K3La3S3Te2Se (Cm)

This crystal was modelled from KLaSSe (R3m) by replacing 66.7% of the Se by Te in an ordered pattern.

Our DFT code relaxed the cell in r2SCAN, with our DFT code's soft PAW datasets, plane waves to 500 eV, Gaussian smearing of 0.02 eV. That geometry also served for the hybrid HSE06 (our DFT code). A copy was also relaxed with PBEsol (our DFT code).

Computing times, on virtual CPUs of a shared AMD EPYC server
Method | k-points | One run
r2SCAN (our DFT code) | 4×4×4 | 2.6 min on 1 CPU
PBEsol (our DFT code) | 4×4×4 | 85 s on 1 CPU
SCAN0 (VASP) | 2×2×2 | not given
HSE06 (our DFT code) | 2×2×2 | 68 s on 1 CPU
One run is the wall time to compute the 12-atom cell from scratch, at fixed geometry with those k-points, plus any analysis of its bands, orbitals and charges, which differs between methods.

Spin-orbit coupling is left out of the properties listed below, though the crystal holds Te. The formation energy's elemental references include the S8 molecule.

The crystal is monoclinic (Cm). Its primitive cell in fractional coordinates:
a, b, c = 7.701, 7.703, 8.101 Å; α, β, γ = 108.49°, 99.12°, 59.99°
S 0.9984 0.7649 0.2871
S 0.3333 0.0916 0.2874
S 0.6683 0.43 0.2871
K 0.0151 0.9883 0.0089
K 0.3333 0.3517 0.0061
K 0.6515 0.6701 0.0089
Se 0.3333 0.5626 0.6919
Te 0.6681 0.9072 0.7224
Te 0.9986 0.242 0.7224
La 0.007 0.4902 0.4713
La 0.3333 0.8181 0.4767
La 0.6597 0.1638 0.4713

Property | r2SCAN | HSE06 | PBEsol
Band gap (eV) | 2.30 | 2.65 | 1.85
Formation energy (eV/atom) | −2.027 | n/a | −1.730
Volume per atom (Å³) | 32.89 | n/a | 31.66
Mean static permittivity | 12.4 | n/a | 13.1
Bulk modulus (GPa) | n/a | n/a | 34

In r2SCAN the gap is indirect; the conduction edge is mainly La d. SCAN0 typically makes a semiconductor's gap 0.7 eV too wide. The hybrid SCAN0 in the program VASP disagrees on the band gap, giving 3.54 eV.

At 0 K, r2SCAN finds no imaginary vibration at the zone centre. Its r2SCAN energy of mixing from KLaSSe and KLaSTe in the R3m structure is +4 meV/atom.